Relaxed structures: B4N3P

In B4N3P, every P atom was replaced by As or Sb. Each began in the structure of B4N3P, and the atoms and the lattice relaxed within its symmetry.

B4N3As (P3m1), relaxed in PBEsol (VASP):
{"group": "P3m1", "cell": {"a": 2.701, "c": 9.439}, "sites": [["As", "1a", 0, 0, 0.3207], ["B", "1a", 0, 0, 0.5412], ["B", "1a", 0, 0, 0.9823], ["B", "1c", "2/3", "1/3", 0.1988], ["B", "1c", "2/3", "1/3", 0.7611], ["N", "1a", 0, 0, 0.8156], ["N", "1c", "2/3", "1/3", 0.0368], ["N", "1c", "2/3", "1/3", 0.5934]]}

B4N3Sb (P3m1), unstable to distortion according to a learned potential, relaxed in PBEsol (VASP):
{"group": "P3m1", "cell": {"a": 2.656, "c": 11.577}, "sites": [["B", "1a", 0, 0, 0.5891], ["B", "1a", 0, 0, 0.949], ["B", "1c", "2/3", "1/3", 0.1248], ["B", "1c", "2/3", "1/3", 0.7679], ["N", "1a", 0, 0, 0.8129], ["N", "1c", "2/3", "1/3", 0.6309], ["N", "1c", "2/3", "1/3", 0.9937], ["Sb", "1a", 0, 0, 0.3817]]}
